Computed properties of AgCuZnSnSe4 (C2)

AgCuZnSnSe4 was modelled from AgCuZnSnSe4 (I-4) by rearranging the Cu and Ag atoms into a pattern of space group C2.

VASP relaxed the cell in HSE06, with PBE PAW potentials (Cu, Zn, Se, Ag, Sn_d), a 500 eV cutoff, Gaussian smearing of 0.02 eV, 25% exact exchange screened at 0.2 1/Å, and energies, forces and stresses corrected to twice the k-points along each axis by r2SCAN's change. A copy was also relaxed with r2SCAN (VASP).

Computing times, on virtual CPUs of a shared Intel Xeon server
Method | k-points | One run
HSE06 (VASP) | 2×2×2 | 26 min on 16 CPUs
r2SCAN (VASP) | 3×3×3 | 6.8 min on 16 CPUs
HSE12 (VASP) | 2×2×2 | 16 min on 16 CPUs
One run is the wall time to compute the 24-atom cell from scratch, at fixed geometry with those k-points, plus any analysis of its bands, orbitals and charges, which differs between methods. Semilocal runs correct the energies, forces and stresses of HSE06 (VASP) for a coarse k-mesh, and a single run's time leaves them out.

The HSE06 k-mesh is coarse, which can put its gap about 0.05 eV off.

Monoclinic, C2 (No. 5), with a = 8.334 Å, b = 11.465 Å, c = 13.234 Å, β = 108.4°
Cu 2b (0, 0.4166, 1/2), 4c (0.174, 0.1662, 0.3364)
Ag 4c (0.324, 0.4186, 0.1676), 2a (0, 0.6715, 0)
Zn 4c (0.327, 0.1667, 0.6550), 2a (0, 0.1657, 0)
Se 4c (0.422, 0.0466, 0.3437), 4c (0.245, 0.0409, 0.0110), 4c (0.077, 0.0533, 0.6611), 4c (0.242, 0.2919, 0.4941), 4c (0.092, 0.7862, 0.1818), 4c (0.074, 0.2783, 0.1692)
Sn 2b (0, 0.9182, 1/2), 4c (0.163, 0.4153, 0.8221)

Property | Method and value
Band gap (eV) | HSE06 gives 0.97, r2SCAN gives 0.19
Formation energy (eV/atom) | HSE06 gives −0.502, r2SCAN gives −0.451
Volume per atom (Å³) | HSE06 gives 25.00, r2SCAN gives 24.68

In HSE06 the valence edge is mainly Se p and Cu d; the conduction edge is mainly Se s, Se p and Sn s. The hybrid HSE12 in the program VASP disagrees on the band gap, giving 1.30 eV.

The measured band gap is 1.12 eV (Patil et al., 2024; on samples of about this composition whose sites are disordered), while HSE06 gives 0.97 eV.

At 0 K, the machine-learned potential PET-OMat-S finds no imaginary vibration at the zone centre.